Relaxed structures: CdO

In CdO, one Cd atom in 16 was replaced by Cu, Ga or Bi. All runs used one cell of 32 atoms, in which the atoms and the lattice relaxed.

CdO (Fm-3m), relaxed in HISS:
{"group": "Fm-3m", "cell": {"a": 4.679}, "sites": [["Cd", "4a", 0, 0, 0], ["O", "4b", 0, 0, 0.5]]}

Cu substituting for Cd in CdO (Fm-3m), 1 in 16, spin-polarized, relaxed in r2SCAN:
{"group": "I4/mmm", "cell": {"a": 9.314, "c": 9.492}, "sites": [["Cd", "2b", 0, 0, 0.5], ["Cd", "4c", 0, 0.5, 0], ["Cd", "8h", 0.248, 0.248, 0], ["Cd", "16n", 0, 0.2473, 0.248], ["Cu", "2a", 0, 0, 0], ["O", "4d", 0, 0.5, 0.25], ["O", "4e", 0, 0, 0.268], ["O", "8f", 0.25, 0.25, 0.25], ["O", "8i", 0, 0.2214, 0], ["O", "8j", 0, 0.2603, 0.5]]}

Cu substituting for Cd in CdO (Fm-3m), 1 in 16, spin-polarized, relaxed in PBEsol:
{"group": "I4/mmm", "cell": {"a": 9.285, "c": 9.477}, "sites": [["Cd", "2b", 0, 0, 0.5], ["Cd", "4c", 0, 0.5, 0], ["Cd", "8h", 0.2484, 0.2484, 0], ["Cd", "16n", 0, 0.2473, 0.2477], ["Cu", "2a", 0, 0, 0], ["O", "4d", 0, 0.5, 0.25], ["O", "4e", 0, 0, 0.2708], ["O", "8f", 0.25, 0.25, 0.25], ["O", "8i", 0, 0.217, 0], ["O", "8j", 0, 0.2622, 0.5]]}

Cu substituting for Cd in CdO (Fm-3m), 1 in 16, spin-polarized, relaxed in HSE06:
{"group": "I4/mmm", "cell": {"a": 9.31, "c": 9.504}, "sites": [["Cd", "2b", 0, 0, 0.5], ["Cd", "4c", 0, 0.5, 0], ["Cd", "8h", 0.2477, 0.2477, 0], ["Cd", "16n", 0, 0.2473, 0.2482], ["Cu", "2a", 0, 0, 0], ["O", "4d", 0, 0.5, 0.25], ["O", "4e", 0, 0, 0.2688], ["O", "8f", 0.25, 0.25, 0.25], ["O", "8i", 0, 0.2216, 0], ["O", "8j", 0, 0.2608, 0.5]]}

Cu substituting for Cd in CdO (Fm-3m), 1 in 16, spin-polarized, relaxed in HISS:
{"group": "I4/mmm", "cell": {"a": 9.256, "c": 9.45}, "sites": [["Cd", "2b", 0, 0, 0.5], ["Cd", "4c", 0, 0.5, 0], ["Cd", "8h", 0.2478, 0.2478, 0], ["Cd", "16n", 0, 0.2473, 0.2482], ["Cu", "2a", 0, 0, 0], ["O", "4d", 0, 0.5, 0.25], ["O", "4e", 0, 0, 0.2678], ["O", "8f", 0.25, 0.25, 0.25], ["O", "8i", 0, 0.2225, 0], ["O", "8j", 0, 0.2602, 0.5]]}

Ga substituting for Cd in CdO (Fm-3m), 1 in 16, relaxed in r2SCAN:
{"group": "Im-3m", "cell": {"a": 9.38}, "sites": [["Cd", "6b", 0, 0, 0.5], ["Cd", "24h", 0, 0.2483, 0.2483], ["Ga", "2a", 0, 0, 0], ["O", "8c", 0.25, 0.25, 0.25], ["O", "12d", 0, 0.25, 0.5], ["O", "12e", 0, 0, 0.221]]}

Ga substituting for Cd in CdO (Fm-3m), 1 in 16, relaxed in PBEsol:
{"group": "Im-3m", "cell": {"a": 9.351}, "sites": [["Cd", "6b", 0, 0, 0.5], ["Cd", "24h", 0, 0.2484, 0.2484], ["Ga", "2a", 0, 0, 0], ["O", "8c", 0.25, 0.25, 0.25], ["O", "12d", 0, 0.25, 0.5], ["O", "12e", 0, 0, 0.2217]]}

Ga substituting for Cd in CdO (Fm-3m), 1 in 16, relaxed in HSE06:
{"group": "Im-3m", "cell": {"a": 9.382}, "sites": [["Cd", "6b", 0, 0, 0.5], ["Cd", "24h", 0, 0.2481, 0.2481], ["Ga", "2a", 0, 0, 0], ["O", "8c", 0.25, 0.25, 0.25], ["O", "12d", 0, 0.25, 0.5], ["O", "12e", 0, 0, 0.2209]]}

Bi substituting for Cd in CdO (Fm-3m), 1 in 16, relaxed in r2SCAN:
{"group": "Im-3m", "cell": {"a": 9.493}, "sites": [["Bi", "2a", 0, 0, 0], ["Cd", "6b", 0, 0, 0.5], ["Cd", "24h", 0, 0.2533, 0.2533], ["O", "8c", 0.25, 0.25, 0.25], ["O", "12d", 0, 0.25, 0.5], ["O", "12e", 0, 0, 0.2513]]}

Bi substituting for Cd in CdO (Fm-3m), 1 in 16, relaxed in PBEsol:
{"group": "Im-3m", "cell": {"a": 9.459}, "sites": [["Bi", "2a", 0, 0, 0], ["Cd", "6b", 0, 0, 0.5], ["Cd", "24h", 0, 0.2533, 0.2533], ["O", "8c", 0.25, 0.25, 0.25], ["O", "12d", 0, 0.25, 0.5], ["O", "12e", 0, 0, 0.2517]]}

Bi substituting for Cd in CdO (Fm-3m), 1 in 16, relaxed in HSE06:
{"group": "Im-3m", "cell": {"a": 9.495}, "sites": [["Bi", "2a", 0, 0, 0], ["Cd", "6b", 0, 0, 0.5], ["Cd", "24h", 0, 0.2533, 0.2533], ["O", "8c", 0.25, 0.25, 0.25], ["O", "12d", 0, 0.25, 0.5], ["O", "12e", 0, 0, 0.2504]]}
